Relaxed structures: PbBi2RuO6

Hydrostatic pressure was applied to PbBi2RuO6. The atoms and the lattice relaxed at each pressure.

PbBi2RuO6 (Pmm2), at 4 GPa, relaxed in r2SCAN:
{"group": "Pmm2", "cell": {"a": 3.922, "b": 7.142, "c": 5.463}, "sites": [["Bi", "2h", 0.5, 0.2608, 0.9447], ["O", "1a", 0, 0, 0.2034], ["O", "1b", 0, 0.5, 0.0367], ["O", "1c", 0.5, 0, 0.6383], ["O", "1d", 0.5, 0.5, 0.6964], ["O", "2g", 0, 0.2148, 0.7246], ["Pb", "1b", 0, 0.5, 0.467], ["Ru", "1a", 0, 0, 0.5356]]}

PbBi2RuO6 (Pmm2), at 4 GPa, relaxed in PBEsol:
{"group": "Pmm2", "cell": {"a": 3.801, "b": 6.944, "c": 5.61}, "sites": [["Bi", "2h", 0.5, 0.2572, 0.9512], ["O", "1a", 0, 0, 0.1927], ["O", "1b", 0, 0.5, 0.0434], ["O", "1c", 0.5, 0, 0.6268], ["O", "1d", 0.5, 0.5, 0.7035], ["O", "2g", 0, 0.208, 0.7305], ["Pb", "1b", 0, 0.5, 0.4725], ["Ru", "1a", 0, 0, 0.5136]]}

PbBi2RuO6 (Pmm2), at 8 GPa, relaxed in r2SCAN:
{"group": "Pmm2", "cell": {"a": 3.78, "b": 6.878, "c": 5.562}, "sites": [["Bi", "2h", 0.5, 0.2565, 0.9539], ["O", "1a", 0, 0, 0.1852], ["O", "1b", 0, 0.5, 0.0427], ["O", "1c", 0.5, 0, 0.6252], ["O", "1d", 0.5, 0.5, 0.7053], ["O", "2g", 0, 0.2087, 0.7325], ["Pb", "1b", 0, 0.5, 0.4748], ["Ru", "1a", 0, 0, 0.5101]]}

PbBi2RuO6 (Pmm2), at 8 GPa, relaxed in PBEsol:
{"group": "Pmm2", "cell": {"a": 3.764, "b": 6.807, "c": 5.524}, "sites": [["Bi", "2h", 0.5, 0.2546, 0.9592], ["O", "1a", 0, 0, 0.1799], ["O", "1b", 0, 0.5, 0.0424], ["O", "1c", 0.5, 0, 0.6216], ["O", "1d", 0.5, 0.5, 0.7052], ["O", "2g", 0, 0.2067, 0.7337], ["Pb", "1b", 0, 0.5, 0.4745], ["Ru", "1a", 0, 0, 0.5067]]}

PbBi2RuO6 (Pmm2), at 12 GPa, relaxed in r2SCAN:
{"group": "Pmm2", "cell": {"a": 3.75, "b": 6.768, "c": 5.493}, "sites": [["Bi", "2h", 0.5, 0.2548, 0.9601], ["O", "1a", 0, 0, 0.1759], ["O", "1b", 0, 0.5, 0.041], ["O", "1c", 0.5, 0, 0.622], ["O", "1d", 0.5, 0.5, 0.706], ["O", "2g", 0, 0.2078, 0.7348], ["Pb", "1b", 0, 0.5, 0.4761], ["Ru", "1a", 0, 0, 0.5052]]}

PbBi2RuO6 (Pmm2), at 12 GPa, relaxed in PBEsol:
{"group": "Pmm2", "cell": {"a": 3.734, "b": 6.693, "c": 5.461}, "sites": [["Bi", "2h", 0.5, 0.2527, 0.9651], ["O", "1a", 0, 0, 0.1708], ["O", "1b", 0, 0.5, 0.0412], ["O", "1c", 0.5, 0, 0.6178], ["O", "1d", 0.5, 0.5, 0.7058], ["O", "2g", 0, 0.2061, 0.7365], ["Pb", "1b", 0, 0.5, 0.4753], ["Ru", "1a", 0, 0, 0.5018]]}
